Relaxed structures: CuBiAsCl

In CuBiAsCl, every As atom was replaced by P or Sb. Each began in the structure of CuBiAsCl, and the atoms and the lattice relaxed within its symmetry.

CuBiPCl (P3m1), unstable to distortion according to a learned potential, relaxed in PBE+D3(BJ) (VASP):
{"group": "P3m1", "cell": {"a": 3.791, "c": 8.094}, "sites": [["Bi", "1a", 0, 0, 0.4905], ["Cl", "1a", 0, 0, 0.9217], ["Cu", "1c", "2/3", "1/3", 0.0366], ["P", "1c", "2/3", "1/3", 0.3051]]}

CuBiSbCl (P3m1), held on the lattice of CuBiAsCl, relaxed in PBE+D3(BJ) (VASP):
{"group": "P3m1", "cell": {"a": 3.885, "c": 8.173}, "sites": [["Bi", "1a", 0, 0, 0.5266], ["Cl", "1a", 0, 0, 0.9236], ["Cu", "1c", "2/3", "1/3", 0.9985], ["Sb", "1c", "2/3", "1/3", 0.3053]]}
